Relaxed structures: CoAl4

The amount of Mn in CoAl4 was varied, by putting it in place of one Co atom in cells of 35 and 20 atoms. In each cell the atoms and the lattice relaxed.

Mn substituting for Co in CoAl4 (R-3m), 14.3% Mn, spin-polarized, relaxed in PBE (VASP):
{"group": "R-3", "cell": {"a": 7.485, "c": 32.243}, "sites": [["Al", "6c", 0, 0, 0.2031], ["Al", "6c", 0, 0, 0.3889], ["Al", "18f", 0.0464, 0.2376, 0.2768], ["Al", "18f", 0.0475, 0.2387, 0.8686], ["Al", "18f", 0.0496, 0.2448, 0.0595], ["Al", "18f", 0.0496, 0.2371, 0.4639], ["Co", "18f", 0.0514, 0.246, 0.6669], ["Mn", "3a", 0, 0, 0]]}

Mn substituting for Co in CoAl4 (R-3m), 25% Mn, spin-polarized, relaxed in PBE (VASP):
{"group": "R-3m", "cell": {"a": 5.647, "c": 32.466}, "sites": [["Al", "6c", 0, 0, 0.2022], ["Al", "6c", 0, 0, 0.3896], ["Al", "18h", 0.0009, 0.5005, 0.2023], ["Al", "18h", 0.0067, 0.5034, 0.3921], ["Co", "9e", 0, 0.5, 0], ["Mn", "3a", 0, 0, 0]]}
